Relaxed structures: SiO2

In SiO2, every O atom was replaced by S or Se. Each began in the structure of SiO2, and the atoms and the lattice relaxed within its symmetry.

SiO2 (C2221), relaxed in r2SCAN+D4:
{"group": "C222_1", "cell": {"a": 4.864, "b": 8.786, "c": 8.109}, "sites": [["O", "4a", 0.2124, 0, 0.5], ["O", "4b", 0, 0.1517, 0.75], ["O", "8c", 0.1465, 0.2168, 0.0546], ["Si", "8c", 0.1033, 0.1633, 0.563]]}

SiS2 (C2221), unstable to distortion according to a learned potential, relaxed in r2SCAN:
{"group": "C222_1", "cell": {"a": 5.435, "b": 10.627, "c": 9.98}, "sites": [["S", "4a", 0.1505, 0.5, 0], ["S", "4b", 0, 0.088, 0.75], ["S", "8c", 0.1325, 0.1858, 0.0942], ["Si", "8c", 0.1305, 0.158, 0.5622]]}

SiS2 (C2221), unstable to distortion according to a learned potential, relaxed in r2SCAN+D4:
{"group": "C222_1", "cell": {"a": 5.355, "b": 10.612, "c": 9.919}, "sites": [["S", "4a", 0.1409, 0.5, 0], ["S", "4b", 0, 0.0865, 0.75], ["S", "8c", 0.129, 0.1855, 0.0959], ["Si", "8c", 0.1349, 0.1573, 0.5623]]}

SiSe2 (C2221), relaxed in r2SCAN:
{"group": "C222_1", "cell": {"a": 5.713, "b": 11.314, "c": 10.669}, "sites": [["Se", "4a", 0.1435, 0.5, 0], ["Se", "4b", 0, 0.0816, 0.75], ["Se", "8c", 0.1312, 0.1852, 0.0982], ["Si", "8c", 0.129, 0.1578, 0.5625]]}

SiSe2 (C2221), relaxed in r2SCAN+D4:
{"group": "C222_1", "cell": {"a": 5.608, "b": 11.311, "c": 10.604}, "sites": [["Se", "4a", 0.1321, 0.5, 0], ["Se", "4b", 0, 0.0801, 0.75], ["Se", "8c", 0.1267, 0.1852, 0.1001], ["Si", "8c", 0.1341, 0.1568, 0.5626]]}
